Relaxed structures: Sr2HfRuO6

Biaxial strain was applied to Sr2HfRuO6 in the (001) plane. Positive strain is tensile. The atoms and the rest of the lattice relaxed, so that the only stress is the imposed one.

Sr2HfRuO6 (P4/mcc), -1.2% biaxial strain in the (001) plane, spin-polarized, relaxed in PBE (VASP):
{"group": "P4/mcc", "cell": {"a": 5.615, "c": 8.219}, "sites": [["Hf", "2b", 0, 0, 0], ["O", "2a", 0, 0, 0.25], ["O", "2c", 0.5, 0.5, 0.25], ["O", "8m", 0.208, 0.2999, 0.5], ["Ru", "2d", 0.5, 0.5, 0], ["Sr", "4f", 0, 0.5, 0.25]]}

Sr2HfRuO6 (P4/mcc), +1.2% biaxial strain in the (001) plane, spin-polarized, relaxed in PBE (VASP):
{"group": "P4/mcc", "cell": {"a": 5.752, "c": 8.11}, "sites": [["Hf", "2b", 0, 0, 0], ["O", "2a", 0, 0, 0.25], ["O", "2c", 0.5, 0.5, 0.25], ["O", "8m", 0.2174, 0.29, 0.5], ["Ru", "2d", 0.5, 0.5, 0], ["Sr", "4f", 0, 0.5, 0.25]]}

Sr2HfRuO6 (P4/mcc), +2.4% biaxial strain in the (001) plane, spin-polarized, relaxed in PBE (VASP):
{"group": "P4/mcc", "cell": {"a": 5.82, "c": 8.061}, "sites": [["Hf", "2b", 0, 0, 0], ["O", "2a", 0, 0, 0.25], ["O", "2c", 0.5, 0.5, 0.25], ["O", "8m", 0.2215, 0.2856, 0.5], ["Ru", "2d", 0.5, 0.5, 0], ["Sr", "4f", 0, 0.5, 0.25]]}

Sr2HfRuO6 (P4/mcc), +2.4% biaxial strain in the (001) plane, other dimensions held, spin-polarized, relaxed in PBE (VASP):
{"group": "P4/mcc", "cell": {"a": 5.82, "c": 8.161}, "sites": [["Hf", "2b", 0, 0, 0], ["O", "2a", 0, 0, 0.25], ["O", "2c", 0.5, 0.5, 0.25], ["O", "8m", 0.2202, 0.2868, 0.5], ["Ru", "2d", 0.5, 0.5, 0], ["Sr", "4f", 0, 0.5, 0.25]]}
